Relaxed structures: YZr3Al8

In YZr3Al8, one Zr atom in 9 (next to 12 Al, 3 Y and 1 Zr) was replaced by Na or V. All runs used one cell of 36 atoms, in which the atoms and the lattice relaxed.

YZr3Al8 (P3m1), relaxed in PBEsol:
{"group": "P3m1", "cell": {"a": 5.298, "c": 8.848}, "sites": [["Al", "1b", "1/3", "2/3", 0.0663], ["Al", "1b", "1/3", "2/3", 0.5639], ["Al", "3d", 0.1631, 0.3262, 0.3196], ["Al", "3d", 0.5038, 0.0077, 0.8092], ["Y", "1a", 0, 0, 0.9997], ["Zr", "1a", 0, 0, 0.6289], ["Zr", "1c", "2/3", "1/3", 0.1384], ["Zr", "1c", "2/3", "1/3", 0.4995]]}

Na substituting for Zr (next to 12 Al, 3 Y and 1 Zr) in YZr3Al8 (P3m1), 1 in 9, relaxed in PBEsol:
{"group": "P31m", "cell": {"a": 9.199, "c": 8.872}, "sites": [["Al", "3c", 0, 0.1646, 0.1993], ["Al", "3c", 0, 0.3361, 0.4365], ["Al", "3c", 0, 0.3451, 0.934], ["Al", "3c", 0, 0.5053, 0.6792], ["Al", "6d", 0.1674, 0.8268, 0.6768], ["Al", "6d", 0.1698, 0.506, 0.1901], ["Na", "1a", 0, 0, 0.8674], ["Y", "3c", 0, 0.6773, 0.9983], ["Zr", "1a", 0, 0, 0.5053], ["Zr", "2b", "1/3", "2/3", 0.4976], ["Zr", "2b", "1/3", "2/3", 0.8622], ["Zr", "3c", 0, 0.6685, 0.3716]]}

Na substituting for Zr (next to 12 Al, 3 Y and 1 Zr) in YZr3Al8 (P3m1), 1 in 9, relaxed in r2SCAN:
{"group": "P31m", "cell": {"a": 9.243, "c": 8.916}, "sites": [["Al", "3c", 0, 0.1648, 0.1996], ["Al", "3c", 0, 0.3361, 0.4364], ["Al", "3c", 0, 0.3452, 0.9339], ["Al", "3c", 0, 0.5054, 0.6791], ["Al", "6d", 0.1676, 0.8271, 0.6766], ["Al", "6d", 0.1696, 0.5059, 0.1902], ["Na", "1a", 0, 0, 0.8672], ["Y", "3c", 0, 0.6779, 0.9982], ["Zr", "1a", 0, 0, 0.5056], ["Zr", "2b", "1/3", "2/3", 0.4977], ["Zr", "2b", "1/3", "2/3", 0.8622], ["Zr", "3c", 0, 0.6685, 0.3717]]}

V substituting for Zr (next to 12 Al, 3 Y and 1 Zr) in YZr3Al8 (P3m1), 1 in 9, spin-polarized, relaxed in PBEsol:
{"group": "P31m", "cell": {"a": 9.147, "c": 8.822}, "sites": [["Al", "3c", 0, 0.1631, 0.8052], ["Al", "3c", 0, 0.3345, 0.5628], ["Al", "3c", 0, 0.3357, 0.0668], ["Al", "3c", 0, 0.5045, 0.3196], ["Al", "6d", 0.1637, 0.8301, 0.3188], ["Al", "6d", 0.17, 0.5044, 0.8109], ["V", "1a", 0, 0, 0.1433], ["Y", "3c", 0, 0.6757, 0.0024], ["Zr", "1a", 0, 0, 0.4918], ["Zr", "2b", "1/3", "2/3", 0.1384], ["Zr", "2b", "1/3", "2/3", 0.5016], ["Zr", "3c", 0, 0.6678, 0.6286]]}

V substituting for Zr (next to 12 Al, 3 Y and 1 Zr) in YZr3Al8 (P3m1), 1 in 9, spin-polarized, relaxed in r2SCAN:
{"group": "P31m", "cell": {"a": 9.198, "c": 8.878}, "sites": [["Al", "3c", 0, 0.1636, 0.8031], ["Al", "3c", 0, 0.3349, 0.5629], ["Al", "3c", 0, 0.3384, 0.0671], ["Al", "3c", 0, 0.5046, 0.3202], ["Al", "6d", 0.1648, 0.8295, 0.3201], ["Al", "6d", 0.1697, 0.5046, 0.8107], ["V", "1a", 0, 0, 0.1396], ["Y", "3c", 0, 0.6776, 0.0027], ["Zr", "1a", 0, 0, 0.4916], ["Zr", "2b", "1/3", "2/3", 0.1385], ["Zr", "2b", "1/3", "2/3", 0.5021], ["Zr", "3c", 0, 0.6682, 0.6282]]}
